Relaxed structures: K2Mo3As3

In K2Mo3As3, one As atom in 12 (site 1 of 2) was replaced by P or Ge. All runs used one cell of 32 atoms, in which the atoms and the lattice relaxed.

K2Mo3As3 (P-6m2), relaxed in r2SCAN+D3(BJ):
{"group": "P-6m2", "cell": {"a": 10.035, "c": 4.421}, "sites": [["As", "3j", 0.5075, 0.0151, 0], ["As", "3k", 0.1577, 0.3153, 0.5], ["K", "1a", 0, 0, 0], ["K", "3k", 0.4113, 0.2056, 0.5], ["Mo", "3j", 0.2391, 0.4782, 0], ["Mo", "3k", 0.1544, 0.5772, 0.5]]}

P substituting for As (site 1 of 2) in K2Mo3As3 (P-6m2), 1 in 12, relaxed in r2SCAN:
{"group": "Amm2", "cell": {"a": 8.865, "b": 10.171, "c": 17.579}, "sites": [["As", "2b", 0.5, 0, 0.5052], ["As", "4c", 0.2495, 0, 0.1605], ["As", "4d", 0, 0.2402, 0.7464], ["As", "4e", 0.5, 0.2408, 0.7465], ["As", "8f", 0.2506, 0.2388, 0.9209], ["K", "2a", 0, 0, 0.0005], ["K", "2b", 0.5, 0, 0.0015], ["K", "4c", 0.2508, 0, 0.7959], ["K", "8f", 0.2464, 0.1915, 0.6022], ["Mo", "2a", 0, 0, 0.242], ["Mo", "2b", 0.5, 0, 0.241], ["Mo", "4c", 0.2478, 0, 0.4233], ["Mo", "4d", 0, 0.1431, 0.3793], ["Mo", "4e", 0.5, 0.1396, 0.3792], ["Mo", "8f", 0.2503, 0.1329, 0.29], ["P", "2a", 0, 0, 0.495]]}

P substituting for As (site 1 of 2) in K2Mo3As3 (P-6m2), 1 in 12, relaxed in PBEsol:
{"group": "Amm2", "cell": {"a": 8.826, "b": 10.06, "c": 17.413}, "sites": [["As", "2b", 0.5, 0, 0.5061], ["As", "4c", 0.2497, 0, 0.1602], ["As", "4d", 0, 0.2396, 0.7464], ["As", "4e", 0.5, 0.2401, 0.7465], ["As", "8f", 0.2507, 0.2384, 0.921], ["K", "2a", 0, 0, 0.9994], ["K", "2b", 0.5, 0, 0.0011], ["K", "4c", 0.2508, 0, 0.796], ["K", "8f", 0.2455, 0.1915, 0.6022], ["Mo", "2a", 0, 0, 0.2405], ["Mo", "2b", 0.5, 0, 0.2399], ["Mo", "4c", 0.2478, 0, 0.4247], ["Mo", "4d", 0, 0.1419, 0.3794], ["Mo", "4e", 0.5, 0.1395, 0.3795], ["Mo", "8f", 0.2502, 0.1343, 0.2896], ["P", "2a", 0, 0, 0.4966]]}

P substituting for As (site 1 of 2) in K2Mo3As3 (P-6m2), 1 in 12, relaxed in r2SCAN+D3(BJ):
{"group": "Amm2", "cell": {"a": 8.836, "b": 10.034, "c": 17.329}, "sites": [["As", "2b", 0.5, 0, 0.5071], ["As", "4c", 0.2489, 0, 0.1582], ["As", "4d", 0, 0.237, 0.7456], ["As", "4e", 0.5, 0.2378, 0.7452], ["As", "8f", 0.2509, 0.2357, 0.922], ["K", "2a", 0, 0, 0.0011], ["K", "2b", 0.5, 0, 0.0021], ["K", "4c", 0.2512, 0, 0.795], ["K", "8f", 0.2461, 0.1897, 0.6025], ["Mo", "2a", 0, 0, 0.2422], ["Mo", "2b", 0.5, 0, 0.2404], ["Mo", "4c", 0.248, 0, 0.4235], ["Mo", "4d", 0, 0.1469, 0.3805], ["Mo", "4e", 0.5, 0.1417, 0.3798], ["Mo", "8f", 0.2502, 0.1349, 0.2891], ["P", "2a", 0, 0, 0.4964]]}

Ge substituting for As (site 1 of 2) in K2Mo3As3 (P-6m2), 1 in 12, relaxed in r2SCAN:
{"group": "Amm2", "cell": {"a": 8.883, "b": 10.194, "c": 17.637}, "sites": [["As", "2b", 0.5, 0, 0.5045], ["As", "4c", 0.2495, 0, 0.1608], ["As", "4d", 0, 0.2417, 0.744], ["As", "4e", 0.5, 0.2397, 0.7483], ["As", "8f", 0.248, 0.2396, 0.9204], ["Ge", "2a", 0, 0, 0.4989], ["K", "2a", 0, 0, 0.0033], ["K", "2b", 0.5, 0, 0.0008], ["K", "4c", 0.2466, 0, 0.7962], ["K", "8f", 0.2554, 0.1949, 0.6031], ["Mo", "2a", 0, 0, 0.2431], ["Mo", "2b", 0.5, 0, 0.243], ["Mo", "4c", 0.2494, 0, 0.4219], ["Mo", "4d", 0, 0.1498, 0.3764], ["Mo", "4e", 0.5, 0.1398, 0.3799], ["Mo", "8f", 0.2521, 0.1331, 0.2893]]}

Ge substituting for As (site 1 of 2) in K2Mo3As3 (P-6m2), 1 in 12, relaxed in PBEsol:
{"group": "Amm2", "cell": {"a": 8.84, "b": 10.077, "c": 17.471}, "sites": [["As", "2b", 0.5, 0, 0.5052], ["As", "4c", 0.2502, 0, 0.1603], ["As", "4d", 0, 0.2413, 0.7439], ["As", "4e", 0.5, 0.2387, 0.7483], ["As", "8f", 0.2481, 0.239, 0.9205], ["Ge", "2a", 0, 0, 0.502], ["K", "2a", 0, 0, 0.0022], ["K", "2b", 0.5, 0, 0.9996], ["K", "4c", 0.2457, 0, 0.796], ["K", "8f", 0.2549, 0.1947, 0.6032], ["Mo", "2a", 0, 0, 0.2405], ["Mo", "2b", 0.5, 0, 0.2417], ["Mo", "4c", 0.2491, 0, 0.4233], ["Mo", "4d", 0, 0.1465, 0.3769], ["Mo", "4e", 0.5, 0.1404, 0.3802], ["Mo", "8f", 0.2515, 0.134, 0.289]]}

Ge substituting for As (site 1 of 2) in K2Mo3As3 (P-6m2), 1 in 12, relaxed in r2SCAN+D3(BJ):
{"group": "Amm2", "cell": {"a": 8.845, "b": 10.042, "c": 17.422}, "sites": [["As", "2b", 0.5, 0, 0.5064], ["As", "4c", 0.2498, 0, 0.1586], ["As", "4d", 0, 0.2386, 0.7432], ["As", "4e", 0.5, 0.2363, 0.7474], ["As", "8f", 0.2479, 0.2365, 0.9215], ["Ge", "2a", 0, 0, 0.5019], ["K", "2a", 0, 0, 0.0027], ["K", "2b", 0.5, 0, 0.0002], ["K", "4c", 0.2465, 0, 0.7954], ["K", "8f", 0.2551, 0.193, 0.6037], ["Mo", "2a", 0, 0, 0.2406], ["Mo", "2b", 0.5, 0, 0.241], ["Mo", "4c", 0.2491, 0, 0.4238], ["Mo", "4d", 0, 0.15, 0.3768], ["Mo", "4e", 0.5, 0.1414, 0.3802], ["Mo", "8f", 0.252, 0.1343, 0.2888]]}
